Relaxed structures: W2Mo2SSe7

In W2Mo2SSe7, every Mo atom was replaced by Ti or Sn. Each began in the structure of W2Mo2SSe7, and the atoms and the lattice relaxed within its symmetry.

W2Mo2SSe7 (Pm), relaxed in PBE+D3(BJ) (VASP):
{"group": "Pm", "cell": {"a": 5.649, "b": 3.263, "c": 12.703, "beta": 90.01}, "sites": [["Mo", "1a", 0.3332, 0, 0.7506], ["Mo", "1b", 0.8337, 0.5, 0.751], ["S", "1a", 0.333, 0, 0.1266], ["Se", "1a", 0.3327, 0, 0.3819], ["Se", "1a", 0.666, 0, 0.883], ["Se", "1a", 0.6671, 0, 0.6185], ["Se", "1b", 0.1664, 0.5, 0.6184], ["Se", "1b", 0.1678, 0.5, 0.8833], ["Se", "1b", 0.8333, 0.5, 0.1138], ["Se", "1b", 0.8338, 0.5, 0.3793], ["W", "1a", 0.6631, 0, 0.2468], ["W", "1b", 0.1699, 0.5, 0.2468]]}

W2Mo2SSe7 (Pm), relaxed in LDA (SIESTA):
{"group": "Pm", "cell": {"a": 5.628, "b": 3.252, "c": 12.622, "beta": 90.01}, "sites": [["Mo", "1a", 0.3331, 0, 0.2496], ["Mo", "1b", 0.8335, 0.5, 0.2492], ["S", "1a", 0.3333, 0, 0.8731], ["Se", "1a", 0.3329, 0, 0.6168], ["Se", "1a", 0.6657, 0, 0.1158], ["Se", "1a", 0.6671, 0, 0.383], ["Se", "1b", 0.1663, 0.5, 0.3831], ["Se", "1b", 0.1676, 0.5, 0.1155], ["Se", "1b", 0.8335, 0.5, 0.8874], ["Se", "1b", 0.8336, 0.5, 0.6199], ["W", "1a", 0.6627, 0, 0.7533], ["W", "1b", 0.1706, 0.5, 0.7533]]}

W2Ti2SSe7 (Pm), relaxed in LDA (SIESTA):
{"group": "Pm", "cell": {"a": 5.739, "b": 3.316, "c": 12.375, "beta": 90.03}, "sites": [["S", "1a", 0.3327, 0, 0.1263], ["Se", "1a", 0.3326, 0, 0.3838], ["Se", "1a", 0.6662, 0, 0.8835], ["Se", "1a", 0.6673, 0, 0.6183], ["Se", "1b", 0.1666, 0.5, 0.6181], ["Se", "1b", 0.1678, 0.5, 0.8837], ["Se", "1b", 0.8328, 0.5, 0.1117], ["Se", "1b", 0.8334, 0.5, 0.3802], ["Ti", "1a", 0.3337, 0, 0.7505], ["Ti", "1b", 0.8342, 0.5, 0.7516], ["W", "1a", 0.6617, 0, 0.2462], ["W", "1b", 0.1708, 0.5, 0.2461]]}

W2Sn2SSe7 (Pm), unstable to distortion according to a learned potential, relaxed in LDA (SIESTA):
{"group": "Pm", "cell": {"a": 5.554, "b": 3.436, "c": 15.352, "beta": 94.5}, "sites": [["S", "1a", 0.3749, 0, 0.848], ["Se", "1a", 0.3316, 0, 0.6423], ["Se", "1a", 0.6312, 0, 0.0392], ["Se", "1a", 0.7116, 0, 0.3058], ["Se", "1b", 0.1927, 0.5, 0.1942], ["Se", "1b", 0.2503, 0.5, 0.4601], ["Se", "1b", 0.8318, 0.5, 0.6434], ["Se", "1b", 0.8787, 0.5, 0.8624], ["Sn", "1a", 0.217, 0, 0.3364], ["Sn", "1b", 0.6928, 0.5, 0.1632], ["W", "1a", 0.6914, 0, 0.7525], ["W", "1b", 0.196, 0.5, 0.7524]]}
